Crystal record: DyVC4 (Pbam)

The starting structure is that of DyWB4 (Pbam), with W replaced by V, and B replaced by C.

VASP relaxed the atoms and the lattice in PBE, with PBE PAW potentials (C, V_pv, Dy_3), a 520 eV cutoff, Gaussian smearing of 0.1 eV and 4×3×9 k-points along the computed cell's own vectors. The spins are collinear and spin–orbit coupling is left out, so no moment has an orbital part. An atom's moment is the part within a sphere round it, so the atoms' moments needn't add up to the cell's.

Computing times, on virtual CPUs of a shared server
Method | k-points | Work | Runs | Total CPU time
PBE (VASP) | 4×3×9 | 1 cell of 24 atoms, relaxed | 8 | 3.2 h
A total includes any relaxation, mostly from another method's geometry, and further runs for band edges, spin states, other properties or references, whose cells and meshes can differ.

A machine-learned potential finds that the relaxed structure, once disturbed, distorts and gains about 15 meV per atom or more. The atoms moved far, or the cell changed much in shape, as it relaxed. So its bonds may not be those of the starting structure. The 4f electrons of Dy are frozen in the core, as in Dy³⁺, so no computed moment includes theirs. By Hund's rules the free ion has 10 μB, from spin and orbit together, and a crystal's field can lower that. The PBE formation energy is against the pure elements, each relaxed by the same method, and has no fitted corrections. In a test on known compounds, such values lay typically 0.05 eV per atom from measured enthalpies, and over 0.18 in one case of ten.

The crystal is orthorhombic, Pbam (No. 55), with a = 7.492 Å, b = 10.070 Å, c = 3.015 Å. These and the sites are of the conventional cell, and the computed one has 24 atoms.

Element | Site | Position | Spin moment in PBE, without the 4f electrons of Dy (μB)
C | 4h | 0.2554, 0.1962, 1/2 | 0.00
C | 4h | 0.3094, 0.0513, 1/2 | 0.00
C | 4h | 0.3407, 0.4547, 1/2 | 0.00
C | 4h | 0.3795, 0.3126, 1/2 | 0.00
V | 4g | 0.0864, 0.1026, 0 | 0.00
Dy | 4g | 0.0634, 0.3625, 0 | 0.00

Property | Method and value
Net spin moment of the 24-atom cell, without the 4f electrons of Dy | PBE gives 0.00 μB
Formation energy | PBE gives 0.306 eV/atom
Volume | PBE gives 9.48 Å³ per atom

In PBE the state given has no atom with a moment of 0.1 μB or more, and no gap or one of under 0.1 eV. Its spins started with sizes of 2.5 μB on V. The crystal was first relaxed from a start with parallel spins, and two other patterns of signs were then tried at that geometry. Both ended with much the same moments as the first. An order that wasn't tried may lie lower. The relaxation kept the symmetry of the atoms and their starting spins. Any distortions of under 0.02 Å were then averaged out.

As the formation energy is positive, the crystal is unstable against its elements in this method.